Relaxed structures: HfTiZr2Se2Te6

In HfTiZr2Se2Te6, every Zr atom was replaced by V, Nb, Sn or Ta. Each began in the structure of HfTiZr2Se2Te6, and the atoms and the lattice relaxed within its symmetry.

HfTiV2Se2Te6 (P1), spin-polarized, relaxed in rVV10:
12
Lattice="7.3019 1.8741 0.0673 4.4582 -1.8881 5.9437 2.8515 -3.766 -5.8751" pbc="T T T"
Ti 9.977 -1.891 -5.695
Se 7.873 -1.89 -4.39
Te 6.212 -3.843 -1.754
Te 6.192 0.059 -1.752
Te 9.779 -1.891 -1.241
Hf 7.215 -1.892 0.06
Se 4.902 -1.895 1.369
Te 8.431 -3.808 1.822
Te 8.417 0.033 1.812
V 5.877 -3.63 2.93
V 5.871 -0.148 2.922
Te 6.924 -1.883 4.733

HfTiNb2Se2Te6 (P1), relaxed in rVV10:
12
Lattice="7.4418 1.8851 0.0911 4.5583 -1.8871 5.9421 2.8827 -3.766 -5.8474" pbc="T T T"
Ti 10.224 -1.883 -5.723
Se 7.947 -1.882 -4.524
Te 6.275 -3.818 -1.716
Te 6.264 0.048 -1.721
Te 10.018 -1.883 -1.06
Hf 7.339 -1.885 0.105
Se 5.002 -1.885 1.358
Te 8.596 -3.809 1.844
Te 8.591 0.041 1.838
Nb 13.427 -1.898 3.05
Nb 5.988 0.015 2.95
Te 7.066 -1.884 4.806

HfTiSn2Se2Te6 (P1), relaxed in rVV10 (doubtful: it relaxed to a cell whose proportions differ from the given one's by over 8%):
12
Lattice="7.2451 1.9623 -0.3507 4.0916 -1.9712 6.2392 3.1563 -3.9238 -6.5831" pbc="T T T"
Se 8.073 -1.954 -5.594
Te 6.187 -3.987 -2.197
Te 6.172 0.048 -2.206
Te 9.762 -1.974 -1.526
Ti 14.306 -3.935 -0.686
Hf 7.046 -1.965 -0.314
Se 4.791 -1.976 1.032
Te 8.349 -3.979 1.349
Te 8.335 0.049 1.342
Sn 5.753 -3.932 2.91
Sn 5.74 -0.005 2.887
Te 6.536 -1.958 5.075

HfTiTa2Se2Te6 (P1), relaxed in rVV10:
12
Lattice="7.4484 1.886 0.0897 4.5615 -1.8893 5.9575 2.8877 -3.7729 -5.8659" pbc="T T T"
Ti 10.243 -1.888 -5.744
Se 7.96 -1.887 -4.521
Te 6.296 -3.823 -1.726
Te 6.285 0.046 -1.729
Te 10.017 -1.888 -1.083
Hf 7.35 -1.889 0.1
Se 5.015 -1.888 1.378
Te 8.59 -3.814 1.849
Te 8.585 0.038 1.843
Ta 5.994 0.013 2.958
Ta 13.44 -1.904 3.053
Te 7.06 -1.888 4.8

HfTiV2Se2Te6 (P1), held on the lattice of HfTiZr2Se2Te6, spin-polarized, relaxed in r2SCAN+D3(BJ):
12
Lattice="7.4343 1.9397 -0.0662 4.4259 -1.9361 5.94 3.0075 -3.8799 -6.0092" pbc="T T T"
Ti 10.299 -1.94 -5.987
Se 8.168 -1.939 -4.67
Te 6.439 -3.938 -1.874
Te 6.426 0.06 -1.871
Te 9.909 -1.939 -1.408
Hf 7.33 -1.938 -0.036
Se 5.105 -1.937 1.348
Te 8.457 -3.927 1.686
Te 8.455 0.051 1.682
V 5.894 -3.861 2.843
V 5.9 -0.012 2.842
Te 6.825 -1.937 4.632

HfTiV2Se2Te6 (P1), held on the lattice of HfTiZr2Se2Te6, spin-polarized, relaxed in rVV10:
12
Lattice="7.4535 1.9609 -0.0892 4.4187 -1.9553 5.9758 3.0313 -3.9145 -6.0656" pbc="T T T"
Ti 10.371 -1.956 -6.091
Se 8.125 -1.959 -4.822
V 8.964 -3.754 -3.218
V 8.952 -0.153 -3.223
Te 6.456 -3.949 -1.926
Te 6.44 0.04 -1.928
Te 9.987 -1.951 -1.401
Hf 7.288 -1.953 -0.005
Se 5.111 -1.953 1.432
Te 8.495 -3.973 1.693
Te 8.498 0.065 1.691
Te 6.799 -1.956 4.593
